Relaxed structures: W3MoS8

Sheets with different numbers of (001) layers were taken from layered W3MoS8, stacked as in the bulk. Indices refer to the conventional cell of the ordered crystal (Cm). On the hexagonal axes of the simpler crystal in which Mo and W aren't told apart, (001) is of the type {0001}. Each sheet stands free in vacuum, and its atoms and in-plane lattice relaxed.

W3MoS8 (Cm), relaxed in PBE+D3(BJ) (VASP):
{"group": "Cm", "cell": {"a": 10.934, "b": 6.313, "c": 6.292, "beta": 106.83}, "sites": [["Mo", "2a", 0.4997, 0, 0.998], ["S", "2a", 0.2896, 0, 0.7371], ["S", "2a", 0.2896, 0.5, 0.7375], ["S", "2a", 0.3764, 0.5, 0.2585], ["S", "2a", 0.3764, 0, 0.2586], ["S", "4b", 0.0395, 0.25, 0.7373], ["S", "4b", 0.1264, 0.25, 0.2586], ["W", "2a", 0.0002, 0, 0.9981], ["W", "4b", 0.2494, 0.2492, 0.998]]}

A sheet of W3MoS8 (Cm), 1 layer, relaxed in PBE+D3(BJ) (VASP):
12
Lattice="6.3158 0 0 -3.1579 5.4697 0 0 0 16.1409" pbc="T T F"
S -0.001 1.824 6.497
S 3.157 1.824 6.498
S -1.58 4.559 6.497
S 1.578 4.559 6.497
W 1.573 0.91 8.071
W 4.74 0.91 8.071
Mo -0.001 3.647 8.071
W 3.157 3.653 8.071
S -0.001 1.824 9.645
S 3.157 1.824 9.644
S -1.58 4.559 9.645
S 1.578 4.559 9.645

A sheet of W3MoS8 (Cm), 2 layers, relaxed in PBE+D3(BJ) (VASP):
24
Lattice="6.314 0 0 -3.157 5.4681 0 0 0 22.163" pbc="T T F"
S -0.001 1.824 6.481
S 3.156 1.824 6.482
S -1.58 4.558 6.481
S 1.577 4.557 6.481
W 1.572 0.909 8.056
W 4.739 0.909 8.056
Mo -0.001 3.646 8.055
W 3.156 3.652 8.056
S -0.002 1.824 9.626
S 3.156 1.823 9.625
S -1.58 4.558 9.626
S 1.577 4.558 9.626
S 3.154 0.001 12.538
S 6.312 0.001 12.537
S 1.576 2.735 12.539
S 4.733 2.736 12.538
W -0.007 1.821 14.109
W 3.159 1.821 14.11
Mo -1.581 4.558 14.109
W 1.576 4.564 14.109
S 3.155 0.001 15.683
S 6.312 0.001 15.683
S 1.576 2.735 15.682
S 4.733 2.736 15.683
